Relaxed structures: CsGaS3

One point defect at a time was put into CsGaS3: S vacancy (site 2 of 3); Ga vacancy; Ga interstitial. The perfect cell has 40 atoms. Its lattice was held, and the atoms relaxed.

CsGaS3 (P21/c), relaxed in HSE06:
{"group": "P2_1/c", "cell": {"a": 7.826, "b": 12.717, "c": 6.554, "beta": 107.39}, "sites": [["Cs", "4e", 0.2483, 0.0852, 0.2268], ["Ga", "4e", 0.3032, 0.7304, 0.3395], ["S", "4e", 0.0595, 0.6718, 0.8555], ["S", "4e", 0.1847, 0.5874, 0.1328], ["S", "4e", 0.4697, 0.6784, 0.6681]]}

A neutral S vacancy (site 2 of 3) in CsGaS3 (P21/c), 40-atom cell, relaxed in HSE06:
39
Lattice="-5.8465 0 -6.2746 9.8064 0 -6.2206 0 -12.7172 0" pbc="T T T"
S 3.207 -8.45 -11.599
Cs 1.509 -5.222 -10.764
Ga 5.671 -3.264 -10.639
S 3.719 -2.071 -10.422
S 1.802 -11.551 -10.184
S 6.18 -4.146 -8.605
S 4.076 -1.111 -8.607
S 2.214 -10.501 -8.43
Ga 0.276 -9.264 -8.352
S -1.466 -4.088 -8.42
Cs 4.457 -7.474 -7.939
Cs 8.16 -1.097 -7.751
Cs 0.469 -1.045 -7.543
Ga 4.621 -2.986 -7.41
S -1.367 -10.441 -7.298
S 6.481 -10.416 -7.253
S 2.668 -4.198 -7.196
Ga -3.079 -3.058 -7.176
S 8.601 -7.409 -7.076
S 0.775 -7.452 -7.048
S -4.542 -4.549 -6.256
S 3.143 -5.271 -5.473
S 5.321 -2.337 -5.354
S 1.215 -8.533 -5.32
Ga -0.718 -9.783 -5.235
Ga 7.128 -9.735 -5.201
S -2.373 -2.034 -5.248
Cs -4.377 -11.607 -4.942
Cs 3.463 -11.666 -4.636
Cs -0.574 -5.218 -4.643
S -2.367 -8.619 -4.185
Ga 3.694 -3.443 -4.197
S 5.475 -8.592 -4.133
S 1.724 -2.262 -4.055
S -0.195 -11.589 -3.924
S 0.244 -10.488 -2.208
S 1.975 -1.339 -2.208
Ga -1.706 -9.253 -2.121
Cs 2.484 -7.457 -1.689

A neutral S vacancy (site 2 of 3) in CsGaS3 (P21/c), 40-atom cell, relaxed in PBEsol:
39
Lattice="-5.5911 0 -6.1025 9.4824 0 -6.147 0 -12.3567 0" pbc="T T T"
S 3.25 -8.207 -11.421
Cs 1.56 -5.112 -10.487
Ga 5.485 -3.171 -10.396
S 3.556 -1.966 -10.153
S 1.804 -11.277 -9.967
S 6.027 -4.099 -8.396
S 4.01 -0.971 -8.369
S 2.232 -10.18 -8.237
Ga 0.287 -8.96 -8.238
S -1.315 -4.066 -8.128
Cs 4.347 -7.277 -7.781
Cs 7.965 -1.129 -7.585
Cs 0.469 -1.006 -7.403
S -1.347 -10.202 -7.249
S 6.257 -10.221 -7.223
Ga 4.513 -2.874 -7.206
S 8.276 -7.13 -7.025
S 2.538 -4.049 -7.016
Ga -2.926 -2.955 -6.961
S 0.739 -7.156 -6.908
S -4.496 -4.381 -6.118
S 3.073 -5.196 -5.351
Ga -0.675 -9.549 -5.194
Ga 6.912 -9.484 -5.193
S 1.261 -8.307 -5.238
S 5.263 -2.239 -5.166
S -2.209 -1.95 -5.032
Cs -4.169 -11.29 -4.811
Cs 3.39 -11.347 -4.654
Cs -0.511 -5.086 -4.429
S -2.312 -8.324 -4.188
S 5.262 -8.275 -4.194
Ga 3.621 -3.379 -4.071
S 1.669 -2.173 -4
S -0.2 -11.353 -3.868
S 0.321 -10.198 -2.201
S 1.995 -1.203 -2.177
Ga -1.64 -8.989 -2.139
Cs 2.383 -7.232 -1.626

A neutral S vacancy (site 2 of 3) in CsGaS3 (P21/c), 40-atom cell, relaxed in r2SCAN:
39
Lattice="-5.712 0 -6.1753 9.6172 0 -6.1561 0 -12.6313 0" pbc="T T T"
S 3.213 -8.401 -11.516
Cs 1.542 -5.224 -10.557
Ga 5.529 -3.24 -10.446
S 3.609 -2.016 -10.19
S 1.768 -11.49 -10.085
S 6.057 -4.175 -8.442
S 4.065 -1.046 -8.39
S 2.205 -10.404 -8.348
Ga 0.262 -9.173 -8.317
S -1.395 -4.127 -8.198
Cs 4.379 -7.433 -7.825
Cs 8.078 -1.15 -7.61
Cs 0.448 -1.032 -7.467
S -1.368 -10.398 -7.303
S 6.348 -10.411 -7.256
Ga 4.557 -2.956 -7.231
S 8.385 -7.337 -7.067
S 0.715 -7.36 -6.999
S 2.585 -4.138 -7.033
Ga -2.993 -3.024 -7.005
S -4.571 -4.447 -6.168
S 1.225 -8.486 -5.306
S 3.11 -5.261 -5.345
Ga -0.708 -9.738 -5.248
Ga 6.996 -9.685 -5.222
S 5.294 -2.319 -5.186
S -2.288 -2.035 -5.067
Cs -4.253 -11.539 -4.874
Cs 3.431 -11.602 -4.712
Cs -0.533 -5.206 -4.441
S -2.343 -8.53 -4.222
S 5.351 -8.491 -4.199
Ga 3.656 -3.442 -4.066
S 1.707 -2.225 -3.958
S -0.224 -11.548 -3.933
S 0.278 -10.416 -2.242
Ga -1.678 -9.194 -2.172
S 2.055 -1.258 -2.137
Cs 2.426 -7.383 -1.665

A neutral Ga vacancy in CsGaS3 (P21/c), 40-atom cell, spin-polarized, relaxed in HSE06:
39
Lattice="-5.8465 0 -6.2746 9.8064 0 -6.2206 0 -12.7172 0" pbc="T T T"
S 3.198 -8.453 -11.641
S 4.564 -4.146 -10.845
Cs 1.104 -5.51 -10.514
S 1.952 -11.63 -10.244
S 3.442 -2.508 -10.227
S 4.479 -1.406 -8.838
S 2.219 -10.582 -8.46
Ga 0.259 -9.354 -8.434
S -1.689 -4.21 -8.373
S 6.329 -4.44 -8.23
Cs 4.396 -7.598 -7.853
Cs 0.445 -1.091 -7.667
S 6.572 -10.513 -7.343
S -1.384 -10.446 -7.317
S 2.705 -4.187 -7.271
Ga 4.737 -3.122 -7.29
S 0.732 -7.462 -7.221
S 8.494 -7.367 -7.063
Ga -2.916 -2.772 -7.027
S -4.89 -4.021 -6.628
S 1.234 -8.469 -5.465
S 2.981 -5.213 -5.477
Ga 7.201 -9.854 -5.282
Ga -0.683 -9.736 -5.289
S -1.946 -1.947 -5.284
Cs -4.138 -11.761 -5.176
S 5.266 -2.373 -5.233
Cs 3.481 -11.725 -4.879
Cs -0.628 -5.155 -4.665
S 5.462 -8.799 -4.248
S -2.347 -8.583 -4.24
Ga 3.556 -3.439 -4.131
S -0.089 -11.484 -3.944
S 1.694 -2.125 -3.907
S 0.317 -10.339 -2.249
Ga -1.691 -9.214 -2.169
S 2.298 -1.081 -2.21
Cs -1.431 -1.319 -1.943
Cs 2.386 -7.452 -1.579

A neutral Ga vacancy in CsGaS3 (P21/c), 40-atom cell, spin-polarized, relaxed in PBEsol:
39
Lattice="-5.5911 0 -6.1025 9.4824 0 -6.147 0 -12.3567 0" pbc="T T T"
S 3.217 -8.218 -11.453
S 4.462 -4.056 -10.618
Cs 1.114 -5.307 -10.382
S 1.943 -11.366 -10.046
S 3.351 -2.403 -9.963
S 4.425 -1.273 -8.609
S 2.266 -10.262 -8.299
Ga 0.291 -9.064 -8.294
S -1.506 -4.126 -8.125
S 6.318 -4.397 -7.952
Cs 4.304 -7.298 -7.761
Cs 0.547 -1.098 -7.559
S -1.342 -10.251 -7.26
S 6.298 -10.285 -7.314
S 2.677 -4.077 -7.21
Ga 4.747 -3.053 -7.13
S 0.704 -7.193 -7.035
S 8.205 -7.095 -7.004
Ga -2.727 -2.666 -6.816
S -4.694 -3.923 -6.485
S 2.874 -5.093 -5.396
Ga 6.947 -9.604 -5.27
S 1.253 -8.269 -5.325
Ga -0.666 -9.533 -5.231
S 5.135 -2.196 -5.063
S -1.783 -1.826 -5.064
Cs -3.995 -11.429 -5.007
Cs 3.346 -11.385 -4.839
Cs -0.663 -5.031 -4.394
S 5.236 -8.486 -4.272
S -2.329 -8.317 -4.243
Ga 3.445 -3.33 -4.038
S -0.149 -11.286 -3.863
S 1.552 -2.063 -3.789
S 0.351 -10.066 -2.233
Ga -1.657 -8.95 -2.183
S 2.245 -0.967 -2.155
Cs -1.388 -1.288 -1.719
Cs 2.349 -7.246 -1.563

A neutral Ga vacancy in CsGaS3 (P21/c), 40-atom cell, spin-polarized, relaxed in r2SCAN:
39
Lattice="-5.712 0 -6.1753 9.6172 0 -6.1561 0 -12.6313 0" pbc="T T T"
S 3.186 -8.434 -11.51
S 4.45 -4.133 -10.712
Cs 1.092 -5.456 -10.424
S 1.863 -11.597 -10.158
S 3.345 -2.46 -10.084
S 4.382 -1.361 -8.676
S 2.24 -10.504 -8.411
Ga 0.274 -9.284 -8.366
S -1.55 -4.151 -8.176
S 6.331 -4.398 -8.046
Cs 4.357 -7.471 -7.837
Cs 0.531 -1.101 -7.537
S 6.397 -10.465 -7.341
S -1.355 -10.443 -7.299
Ga 4.721 -3.113 -7.176
S 0.714 -7.409 -7.122
S 2.68 -4.188 -7.148
S 8.345 -7.319 -7.019
Ga -2.82 -2.722 -6.872
S -4.782 -4.01 -6.553
S 1.244 -8.463 -5.391
Ga 7.025 -9.802 -5.286
Ga -0.682 -9.721 -5.272
S 2.991 -5.205 -5.347
S 5.196 -2.282 -5.125
S -1.928 -1.898 -5.095
Cs -4.105 -11.643 -5.029
Cs 3.412 -11.644 -4.848
Cs -0.643 -5.125 -4.484
S 5.318 -8.696 -4.262
S -2.324 -8.504 -4.256
Ga 3.528 -3.399 -4.031
S -0.16 -11.486 -3.923
S 1.629 -2.139 -3.813
S 0.328 -10.311 -2.259
Ga -1.663 -9.155 -2.198
S 2.258 -1.04 -2.152
Cs 2.41 -7.405 -1.666
Cs -1.43 -1.257 -1.709

A neutral Ga interstitial in CsGaS3 (P21/c), 40-atom cell, spin-polarized, relaxed in HSE06:
41
Lattice="-5.8465 0 -6.2746 9.8064 0 -6.2206 0 -12.7172 0" pbc="T T T"
S 3.483 -8.831 -11.325
Cs 1.577 -5.232 -10.858
Ga 5.771 -3.338 -10.36
S 3.911 -1.978 -10.335
S 1.601 -11.6 -9.993
Ga 4.05 -10.436 -9.576
S 4.292 -0.943 -8.565
S -1.555 -4.244 -8.466
Ga 0.178 -9.045 -8.356
S 6.42 -3.913 -8.283
S 1.936 -10.599 -8.197
Cs 4.782 -7.155 -7.883
Cs 8.316 -0.956 -7.706
Cs 0.51 -1.308 -7.599
S -1.452 -10.273 -7.38
S 8.402 -7.323 -7.276
S 2.803 -4.076 -7.317
Ga -3.084 -3.047 -7.312
Ga 4.718 -2.79 -7.269
S 6.509 -10.516 -7.122
S 0.774 -7.329 -7.008
Cs -3.822 -12.031 -5.668
S 3.104 -5.176 -5.572
Ga -0.787 -9.753 -5.269
S 1.134 -8.48 -5.309
S -4.69 -5.177 -5.327
S -2.283 -2.439 -5.287
Ga 7.248 -9.702 -5.157
S 5.282 -2.198 -5.171
Cs 3.546 -11.517 -4.709
S -2.557 -8.859 -4.196
S 5.61 -8.448 -4.188
Cs -0.632 -5.494 -4.151
Ga 3.648 -3.444 -4.196
S -0.143 -11.589 -4.053
S 1.705 -2.218 -4.008
S 0.182 -10.519 -2.29
S 2.253 -1.177 -2.292
Ga -1.778 -9.26 -2.09
Cs 2.158 -7.493 -1.418
S 0.746 -4.134 -0.81

A neutral Ga interstitial in CsGaS3 (P21/c), 40-atom cell, spin-polarized, relaxed in PBEsol:
41
Lattice="-5.5911 0 -6.1025 9.4824 0 -6.147 0 -12.3567 0" pbc="T T T"
S 3.578 -8.698 -11.09
Cs 1.545 -5.017 -10.678
Ga 5.638 -3.265 -10.097
S 3.764 -1.923 -10.138
S 1.564 -11.315 -9.792
Ga 4.093 -10.214 -9.27
S 4.2 -0.807 -8.423
Ga 0.214 -8.739 -8.254
S -1.406 -4.199 -8.193
S 1.968 -10.289 -8.01
S 6.286 -3.829 -8.018
Cs 4.601 -6.939 -7.842
Cs 8.079 -0.921 -7.552
Cs 0.474 -1.194 -7.405
S -1.368 -10.077 -7.333
S 8.115 -7.059 -7.176
S 2.672 -3.932 -7.186
S 6.232 -10.261 -7.111
Ga -2.923 -2.957 -7.067
Ga 4.581 -2.649 -7.083
S 0.756 -7.034 -6.876
Cs -3.691 -11.696 -5.528
S 3.043 -5.085 -5.481
Ga -0.71 -9.528 -5.228
Ga 7.043 -9.426 -5.151
S 1.211 -8.259 -5.243
S -4.468 -5.118 -5.122
S -2.088 -2.339 -5.061
S 5.123 -2.027 -4.988
Cs 3.455 -11.171 -4.636
S -2.482 -8.582 -4.204
S 5.406 -8.12 -4.247
Ga 3.525 -3.367 -4.075
S -0.108 -11.358 -3.994
Cs -0.576 -5.371 -4.029
S 1.555 -2.197 -3.904
S 0.248 -10.229 -2.267
S 2.173 -1.098 -2.241
Ga -1.702 -8.964 -2.096
Cs 2.119 -7.272 -1.421
S 0.646 -4.031 -0.743

A neutral Ga interstitial in CsGaS3 (P21/c), 40-atom cell, spin-polarized, relaxed in r2SCAN:
41
Lattice="-5.712 0 -6.1753 9.6172 0 -6.1561 0 -12.6313 0" pbc="T T T"
S 3.529 -8.849 -11.139
Cs 1.544 -5.159 -10.746
S 3.801 -1.995 -10.165
Ga 5.681 -3.333 -10.147
S 1.555 -11.539 -9.898
Ga 3.996 -10.385 -9.395
S 4.213 -0.905 -8.424
Ga 0.173 -8.958 -8.32
S -1.475 -4.249 -8.248
S 1.921 -10.532 -8.096
S 6.325 -3.899 -8.071
Cs 4.659 -7.101 -7.865
Cs 8.182 -0.955 -7.568
Cs 0.471 -1.237 -7.454
S -1.418 -10.261 -7.385
S 8.223 -7.225 -7.264
S 2.718 -4.035 -7.166
S 6.382 -10.456 -7.125
Ga -3.004 -3.018 -7.125
Ga 4.627 -2.741 -7.103
S 0.763 -7.258 -6.958
Cs -3.777 -11.942 -5.565
S 3.102 -5.176 -5.453
Ga -0.756 -9.723 -5.277
S 1.175 -8.461 -5.295
Ga 7.129 -9.624 -5.171
S -4.535 -5.19 -5.175
S -2.197 -2.385 -5.114
S 5.191 -2.124 -5.013
Cs 3.479 -11.446 -4.684
S -2.507 -8.77 -4.241
S 5.488 -8.344 -4.24
S -0.161 -11.563 -4.052
Cs -0.592 -5.455 -4.123
Ga 3.591 -3.438 -4.071
S 1.63 -2.241 -3.918
S 0.229 -10.441 -2.325
S 2.215 -1.162 -2.23
Ga -1.719 -9.149 -2.134
Cs 2.151 -7.416 -1.471
S 0.698 -4.117 -0.734
